Relaxed structures: Ta3Nb4Fe

One point defect at a time was put into Ta3Nb4Fe: Fe vacancy; Nb vacancy (8-fold site); Ta vacancy (14-fold site). The perfect cell has 32 atoms. Its lattice was held, and the atoms relaxed.

Ta3Nb4Fe (P4/mmm), spin-polarized, relaxed in r2SCAN:
{"group": "P4/mmm", "cell": {"a": 3.252, "c": 13.036}, "sites": [["Fe", "1b", 0, 0, 0.5], ["Nb", "2h", 0.5, 0.5, 0.1301], ["Nb", "2h", 0.5, 0.5, 0.3857], ["Ta", "1a", 0, 0, 0], ["Ta", "2g", 0, 0, 0.2562]]}

A neutral Fe vacancy in Ta3Nb4Fe (P4/mmm), 32-atom cell, spin-polarized, relaxed in r2SCAN:
{"group": "I4/mmm", "cell": {"a": 6.503, "c": 26.073}, "sites": [["Fe", "2b", 0, 0, 0.5], ["Fe", "4c", 0, 0.5, 0], ["Nb", "16m", 0.2464, 0.2464, 0.0561], ["Nb", "16m", 0.2489, 0.2489, 0.3155], ["Ta", "4d", 0, 0.5, 0.25], ["Ta", "4e", 0, 0, 0.1234], ["Ta", "4e", 0, 0, 0.2502], ["Ta", "4e", 0, 0, 0.3785], ["Ta", "8g", 0, 0.5, 0.1205]]}

A neutral Fe vacancy in Ta3Nb4Fe (P4/mmm), 32-atom cell, spin-polarized, relaxed in PBEsol:
{"group": "I4/mmm", "cell": {"a": 6.429, "c": 25.815}, "sites": [["Fe", "2b", 0, 0, 0.5], ["Fe", "4c", 0, 0.5, 0], ["Nb", "16m", 0.248, 0.248, 0.0554], ["Nb", "16m", 0.2491, 0.2491, 0.3157], ["Ta", "4d", 0, 0.5, 0.25], ["Ta", "4e", 0, 0, 0.1224], ["Ta", "4e", 0, 0, 0.25], ["Ta", "4e", 0, 0, 0.3791], ["Ta", "8g", 0, 0.5, 0.1202]]}

A neutral Nb vacancy (8-fold site) in Ta3Nb4Fe (P4/mmm), 32-atom cell, spin-polarized, relaxed in r2SCAN:
{"group": "I4mm", "cell": {"a": 6.503, "c": 26.073}, "sites": [["Fe", "8c", 0.2491, 0.2491, 0.9995], ["Nb", "2a", 0, 0, 0.0568], ["Nb", "2a", 0, 0, 0.184], ["Nb", "2a", 0, 0, 0.4446], ["Nb", "2a", 0, 0, 0.558], ["Nb", "2a", 0, 0, 0.6854], ["Nb", "2a", 0, 0, 0.815], ["Nb", "2a", 0, 0, 0.9423], ["Nb", "4b", 0, 0.5, 0.0571], ["Nb", "4b", 0, 0.5, 0.1863], ["Nb", "4b", 0, 0.5, 0.3149], ["Nb", "4b", 0, 0.5, 0.4416], ["Ta", "8c", 0.2476, 0.2476, 0.3763], ["Ta", "8c", 0.2489, 0.2489, 0.2514], ["Ta", "8c", 0.2496, 0.2496, 0.6225]]}

A neutral Nb vacancy (8-fold site) in Ta3Nb4Fe (P4/mmm), 32-atom cell, spin-polarized, relaxed in PBEsol:
{"group": "I4mm", "cell": {"a": 6.429, "c": 25.815}, "sites": [["Fe", "8c", 0.2485, 0.2485, 0.9995], ["Nb", "2a", 0, 0, 0.0561], ["Nb", "2a", 0, 0, 0.1837], ["Nb", "2a", 0, 0, 0.4457], ["Nb", "2a", 0, 0, 0.5573], ["Nb", "2a", 0, 0, 0.6852], ["Nb", "2a", 0, 0, 0.8152], ["Nb", "2a", 0, 0, 0.9429], ["Nb", "4b", 0, 0.5, 0.0563], ["Nb", "4b", 0, 0.5, 0.1859], ["Nb", "4b", 0, 0.5, 0.3152], ["Nb", "4b", 0, 0.5, 0.4426], ["Ta", "8c", 0.2469, 0.2469, 0.3769], ["Ta", "8c", 0.2486, 0.2486, 0.2513], ["Ta", "8c", 0.2497, 0.2497, 0.622]]}

A neutral Ta vacancy (14-fold site) in Ta3Nb4Fe (P4/mmm), 32-atom cell, spin-polarized, relaxed in r2SCAN:
{"group": "I4mm", "cell": {"a": 6.503, "c": 26.073}, "sites": [["Fe", "2a", 0, 0, 0.2502], ["Fe", "2a", 0, 0, 0.7487], ["Fe", "4b", 0, 0.5, 0.249], ["Nb", "8c", 0.2439, 0.2439, 0.191], ["Nb", "8c", 0.2446, 0.2446, 0.0671], ["Nb", "8c", 0.2488, 0.2488, 0.4356], ["Nb", "8c", 0.2497, 0.2497, 0.3061], ["Ta", "2a", 0, 0, 0.3724], ["Ta", "2a", 0, 0, 0.5011], ["Ta", "2a", 0, 0, 0.6282], ["Ta", "2a", 0, 0, 0.8716], ["Ta", "2a", 0, 0, 0.9971], ["Ta", "4b", 0, 0.5, 0.0016], ["Ta", "4b", 0, 0.5, 0.1289], ["Ta", "4b", 0, 0.5, 0.3721]]}

A neutral Ta vacancy (14-fold site) in Ta3Nb4Fe (P4/mmm), 32-atom cell, spin-polarized, relaxed in PBEsol:
{"group": "I4mm", "cell": {"a": 6.429, "c": 25.815}, "sites": [["Fe", "2a", 0, 0, 0.2498], ["Fe", "2a", 0, 0, 0.7485], ["Fe", "4b", 0, 0.5, 0.2493], ["Nb", "8c", 0.2439, 0.2439, 0.1919], ["Nb", "8c", 0.2454, 0.2454, 0.0672], ["Nb", "8c", 0.249, 0.249, 0.4353], ["Nb", "8c", 0.2499, 0.2499, 0.3055], ["Ta", "2a", 0, 0, 0.3718], ["Ta", "2a", 0, 0, 0.5012], ["Ta", "2a", 0, 0, 0.6287], ["Ta", "2a", 0, 0, 0.871], ["Ta", "2a", 0, 0, 0.9977], ["Ta", "4b", 0, 0.5, 0.0014], ["Ta", "4b", 0, 0.5, 0.1294], ["Ta", "4b", 0, 0.5, 0.3716]]}
